Crystal record: Ti2Mn3Te4 (Cm)

Ti2Mn3Te4 was derived from Ti5Te4 (I4/m) by replacing 60% of the Ti by Mn in an ordered pattern.

How was it computed?
The geometry is from PBEsol (VASP, 500 eV cutoff) under symmetry constraints. Values from the machine-learned potential MACE-MPA-0 follow a separate relaxation.

Computing times, on virtual CPUs of a shared Intel Xeon server
Method | k-points | One run
PBEsol (VASP) | 9×9×9 | not given
r2SCAN (VASP) | 9×9×9 | not given
HSE06 (VASP) | 5×5×5 | not given
MACE-MPA-0 | n/a | under 1 s on 1 CPU
PBEsol+DMFT (w2dynamics) | 10×10×10 | 26 min on 16 CPUs
One run is the wall time to compute the 9-atom cell from scratch, at fixed geometry with those k-points, plus any analysis of its bands, orbitals and charges, which differs between methods. DMFT's k-points and times are for primitive cells, which can have fewer atoms, and one run covers its bands and all the iterations of its loop.

The formation energy's elemental references include antiferromagnetic fcc Mn. The spins were started parallel, and another order may lie lower.

Where are the atoms?
data_Ti2Mn3Te4
_symmetry_space_group_name_H-M 'Cm'
_symmetry_Int_Tables_number 8
_cell_length_a 13.773
_cell_length_b 3.718
_cell_length_c 9.365
_cell_angle_alpha 90
_cell_angle_beta 131.91
_cell_angle_gamma 90
loop_
_atom_site_label
_atom_site_fract_x
_atom_site_fract_y
_atom_site_fract_z
Ti1 0.9971 0 0.997
Mn1 0.3162 0 0.6913
Ti2 0.6909 0 0.3183
Mn2 0.5922 0 0.9213
Mn3 0.4037 0 0.0736
Te1 0.0615 0 0.3581
Te2 0.9399 0 0.6495
Te3 0.7333 0 0.8032
Te4 0.2651 0 0.1877

What does the calculation predict?
Formation energy (eV/atom): MACE-MPA-0 gives −0.383
Volume per atom (Å³): MACE-MPA-0 gives 21.78
Bulk modulus (GPa): MACE-MPA-0 gives 42

OFR2 in the program VASP has no result, as it failed a test of convergence. Dynamical mean-field theory (PBEsol+DMFT in w2dynamics; U = 6 eV and J = 0.76 eV on Mn d; U = 3.7 eV and J = 0.57 eV on Ti d; a static U of 2 eV on Te p) describes the paramagnet at 600 K. Such results depend on U and J, and some true Mott insulators stay metals. The paramagnet is a bad metal, in which d electrons of Mn scatter too strongly to form quasiparticles, so it has no mass enhancement. It has unscreened d moments of up to 3.0 μB.

What is known of its stability?
At 0 K, MACE-MPA-0 finds no imaginary vibration in a supercell of 18 atoms.